Relaxed structures: GaAl6P4As3

One point defect at a time was put into GaAl6P4As3: As-on-Al antisite (next to 1 As and 3 P); Ga-on-P antisite (site 2 of 2); As-on-P antisite (site 2 of 2). The perfect cell has 28 atoms. Its lattice was held, and the atoms relaxed.

GaAl6P4As3 (Imm2), relaxed in r2SCAN:
{"group": "Imm2", "cell": {"a": 3.935, "b": 27.541, "c": 5.555}, "sites": [["Al", "4d", 0, 0.0743, 0.9915], ["Al", "4d", 0, 0.2149, 0.0056], ["Al", "4d", 0, 0.3538, 0.0067], ["As", "2a", 0, 0, 0.7493], ["As", "4d", 0, 0.426, 0.7491], ["Ga", "2b", 0, 0.5, 0.9919], ["P", "4d", 0, 0.1455, 0.7502], ["P", "4d", 0, 0.2845, 0.7512]]}

GaAl6P4As3 (Imm2), relaxed in PBEsol:
{"group": "Imm2", "cell": {"a": 3.931, "b": 27.506, "c": 5.547}, "sites": [["Al", "4d", 0, 0.0745, 0.9911], ["Al", "4d", 0, 0.2149, 0.0061], ["Al", "4d", 0, 0.3536, 0.007], ["As", "2a", 0, 0, 0.749], ["As", "4d", 0, 0.4259, 0.7495], ["Ga", "2b", 0, 0.5, 0.9916], ["P", "4d", 0, 0.1457, 0.7501], ["P", "4d", 0, 0.2844, 0.7511]]}

A neutral As-on-Al antisite (next to 1 As and 3 P) in GaAl6P4As3 (Imm2), 28-atom cell, relaxed in r2SCAN:
28
Lattice="3.9347 0 -5.5549 3.9347 0 5.5549 -1.9673 -13.7704 -2.7775" pbc="T T T"
Al 3.935 -9.739 -5.533
Al 3.935 -5.915 -5.526
P 1.966 -5.928 -4.169
P 2.078 -9.762 -4.087
Al 1.96 -11.745 -2.828
Ga 1.968 -0.068 -2.807
Al 1.967 -7.824 -2.746
Al 5.902 -7.817 -2.747
Al 1.969 -4.041 -2.738
Al 5.9 -4.017 -2.74
As 3.934 -11.867 -1.442
As 0 -11.733 -1.396
P 0 -7.83 -1.388
P 3.934 -7.709 -1.429
P 0 -4.011 -1.392
P 3.934 -3.981 -1.394
As 3.937 -0.006 -1.4
As 3.935 -9.74 0.041
Al 3.935 -5.866 0.041
Al -0.001 -2.058 -0.047
Al 3.935 -2.038 -0.047
P 1.969 -5.914 1.387
As 5.901 -2.072 1.377
As 1.968 -2.033 1.38
P 1.857 -9.76 1.468
Al 1.974 -11.749 2.726
Ga 1.968 -0.002 2.728
As 3.933 -0.018 4.157

A neutral As-on-Al antisite (next to 1 As and 3 P) in GaAl6P4As3 (Imm2), 28-atom cell, relaxed in PBEsol:
28
Lattice="3.9308 0 -5.5466 3.9308 0 5.5466 -1.9654 -13.7528 -2.7733" pbc="T T T"
Al 3.931 -9.721 -5.529
Al 3.931 -5.908 -5.515
P 1.967 -5.925 -4.161
P 2.069 -9.742 -4.091
Al 1.958 -11.723 -2.83
Al 1.966 -7.816 -2.738
Al 5.895 -7.808 -2.739
Al 1.968 -4.042 -2.73
Al 5.894 -4.017 -2.732
As 3.93 -11.84 -1.438
As 0 -11.717 -1.395
P 0 -7.816 -1.389
P 3.93 -7.709 -1.417
P 0 -4.01 -1.39
P 3.93 -3.985 -1.389
As 3.935 -0.006 -1.4
As 3.931 -9.725 0.042
Al 3.931 -5.862 0.05
Al -0.001 -2.058 -0.049
Al 3.931 -2.04 -0.049
P 1.964 -5.909 1.387
As 5.895 -2.071 1.377
As 1.965 -2.033 1.38
P 1.862 -9.74 1.456
Al 1.973 -11.727 2.716
Ga 5.897 -0.065 2.741
Ga 1.966 -0.001 2.72
As 3.928 -0.017 4.149

A neutral Ga-on-P antisite (site 2 of 2) in GaAl6P4As3 (Imm2), 28-atom cell, spin-polarized, relaxed in r2SCAN:
28
Lattice="3.9347 0 -5.5549 3.9347 0 5.5549 -1.9673 -13.7704 -2.7775" pbc="T T T"
Ga 0.056 -13.742 -5.621
Al 3.911 -9.787 -5.509
Al 3.789 -6.052 -5.532
As 1.997 -13.768 -4.159
P 1.95 -9.766 -4.155
P 1.879 -5.94 -4.119
Al 1.978 -11.722 -2.813
Al 5.847 -7.861 -2.763
Al 5.791 -4.135 -2.766
Al 2.058 -3.954 -2.789
Al 1.923 -7.863 -2.726
As 0.017 -11.765 -1.378
As 3.961 -11.709 -1.407
P -0.064 -7.922 -1.407
P 3.899 -7.834 -1.381
Ga -0.019 -3.974 -1.393
P 3.916 -4.008 -1.35
Al 3.926 -9.735 0.038
Al 3.866 -5.929 0.042
Al 3.993 -2.04 -0.033
Al 0.171 -1.91 -0.045
P 1.858 -5.985 1.337
As 6.011 -1.989 1.325
As 2.041 -13.678 1.374
P 1.953 -9.749 1.372
As 2.069 -2.057 1.463
Al 2 -11.672 2.736
Ga 2.015 -0.011 2.776

A neutral Ga-on-P antisite (site 2 of 2) in GaAl6P4As3 (Imm2), 28-atom cell, spin-polarized, relaxed in PBEsol (doubtful):
28
Lattice="3.9308 0 -5.5466 3.9308 0 5.5466 -1.9654 -13.7528 -2.7733" pbc="T T T"
Al 3.899 -6.054 -5.581
Al 3.923 -9.787 -5.503
P 1.966 -9.765 -4.158
P 1.971 -5.965 -4.155
Al 1.968 -11.711 -2.812
Al 5.787 -4.067 -2.766
Al 2.075 -4.039 -2.788
Al 1.967 -7.866 -2.735
Al 5.877 -7.831 -2.741
As -0.002 -11.754 -1.391
As 3.937 -11.702 -1.387
P -0.012 -7.946 -1.419
P 3.925 -7.824 -1.373
As 3.936 -0.005 -1.379
Ga 0.02 -3.955 -1.337
P 3.927 -4.013 -1.323
Al 0.024 -1.872 -0.092
Ga 3.946 -13.735 -0.042
Al 3.931 -9.721 0.046
Al 3.942 -2.038 -0.02
Al 3.919 -5.934 0.065
As 1.976 -13.61 1.366
P 1.956 -9.703 1.371
P 1.924 -5.948 1.372
As 1.969 -2.049 1.41
As 5.929 -2.018 1.389
Al 1.968 -11.614 2.734
Ga 1.966 -0.014 2.741

A neutral As-on-P antisite (site 2 of 2) in GaAl6P4As3 (Imm2), 28-atom cell, relaxed in r2SCAN:
28
Lattice="3.9347 0 -5.5549 3.9347 0 5.5549 -1.9673 -13.7704 -2.7775" pbc="T T T"
Al 3.935 -9.76 -5.512
Al 3.935 -5.977 -5.505
As 1.967 -13.768 -4.17
P 1.967 -9.769 -4.163
P 1.966 -5.955 -4.161
Al 1.967 -11.725 -2.82
Al 2.008 -4.028 -2.776
Al 5.861 -4.028 -2.775
Al 1.966 -7.863 -2.741
Al 5.904 -7.856 -2.74
As 0 -11.738 -1.392
As 3.934 -11.727 -1.392
P 0 -7.867 -1.382
P 3.935 -7.84 -1.381
As 0 -4.005 -1.388
P 3.935 -4.009 -1.387
Al 3.935 -2.044 -0.052
Ga 0.002 -13.767 -0.039
Ga 3.933 -13.761 -0.04
Al 3.935 -9.743 0.041
Al 3.935 -5.924 0.027
Al 0 -1.983 -0.028
As 1.967 -13.736 1.384
P 1.967 -9.757 1.391
P 1.968 -5.951 1.394
As 1.969 -2.022 1.382
As 5.9 -2.019 1.382
Al 1.968 -11.705 2.737

A neutral As-on-P antisite (site 2 of 2) in GaAl6P4As3 (Imm2), 28-atom cell, relaxed in PBEsol:
28
Lattice="3.9308 0 -5.5466 3.9308 0 5.5466 -1.9654 -13.7528 -2.7733" pbc="T T T"
Al 3.931 -9.744 -5.501
Al 3.931 -5.974 -5.493
As 1.965 -13.75 -4.166
P 1.965 -9.752 -4.157
P 1.964 -5.951 -4.155
Al 1.965 -11.706 -2.819
Al 2.008 -4.028 -2.772
Al 5.853 -4.028 -2.772
Al 1.964 -7.853 -2.733
Al 5.898 -7.845 -2.732
As 0 -11.722 -1.388
As 3.93 -11.71 -1.388
P 0 -7.857 -1.381
P 3.931 -7.828 -1.38
As 0 -4.004 -1.386
P 3.931 -4.008 -1.385
Al 3.931 -2.045 -0.055
Ga 0.002 -13.75 -0.041
Ga 3.929 -13.742 -0.041
Al 3.931 -9.725 0.043
Al 3.931 -5.918 0.03
Al 0 -1.98 -0.031
As 1.965 -13.715 1.379
P 1.966 -9.738 1.388
P 1.967 -5.947 1.39
As 1.968 -2.021 1.381
As 5.893 -2.017 1.382
Al 1.966 -11.684 2.731
